Relaxed structures: Mg5Cu

The outermost plane of Mg on both faces of a (10-10) film of Mg5Cu was replaced by Zn, Ag or In. The film has 12 atoms in its cell. They relaxed, at the in-plane lattice that an earlier step gave it.

A (10-10) film of Mg5Cu, about 9 Å thick ({11-20} on the underlying hexagonal axes), relaxed in PBEsol:
12
Lattice="5.2991 0 0 0 4.8193 0 0 0 20.6485" pbc="T T F"
Mg 5.133 0 6.504
Mg 1.806 2.41 6.531
Mg 4.329 2.41 8.01
Cu 2.741 0 8.141
Mg 0.051 0 9.543
Mg 1.838 2.41 9.457
Mg 2.701 0 11.105
Mg 4.487 2.41 11.191
Cu 0.091 0 12.507
Mg 1.68 2.41 12.638
Mg 2.484 0 14.145
Mg 4.455 2.41 14.118

A (10-10) film of Mg5Cu, about 9 Å thick ({11-20} on the underlying hexagonal axes), with Zn for the outermost Mg, relaxed in PBEsol:
12
Lattice="5.2991 0 0 0 4.8193 0 0 0 20.6408" pbc="T T F"
Zn 1.496 2.41 6.829
Zn 0.579 0 6.915
Mg 4.174 2.41 7.529
Cu 2.652 0 8.272
Mg 5.122 0 9.5
Mg 1.876 2.41 9.478
Mg 2.472 0 11.14
Mg 4.525 2.41 11.163
Cu 0.002 0 12.369
Mg 1.524 2.41 13.112
Zn 3.228 0 13.726
Zn 4.145 2.41 13.812

A (10-10) film of Mg5Cu, about 9 Å thick ({11-20} on the underlying hexagonal axes), with Ag for the outermost Mg, relaxed in PBEsol:
12
Lattice="5.2991 0 0 0 4.8193 0 0 0 20.6408" pbc="T T F"
Ag 1.696 2.41 6.784
Ag 0.293 0 7.011
Mg 4.3 2.41 7.569
Cu 2.777 0 7.964
Mg 1.828 2.41 9.399
Mg 5.003 0 9.587
Mg 2.353 0 11.054
Mg 4.478 2.41 11.242
Cu 0.127 0 12.677
Mg 1.651 2.41 13.072
Ag 2.943 0 13.629
Ag 4.346 2.41 13.857

A (10-10) film of Mg5Cu, about 9 Å thick ({11-20} on the underlying hexagonal axes), with In for the outermost Mg, relaxed in PBEsol:
12
Lattice="5.2991 0 0 0 4.8193 0 0 0 20.6408" pbc="T T F"
In 1.759 2.41 6.481
In 0.08 0 6.592
Mg 4.261 2.41 7.925
Cu 2.74 0 8.3
Mg 1.774 2.41 9.469
Mg 5.283 0 9.572
Mg 2.633 0 11.069
Mg 4.424 2.41 11.171
Cu 0.091 0 12.341
Mg 1.612 2.41 12.716
In 2.73 0 14.049
In 4.408 2.41 14.16
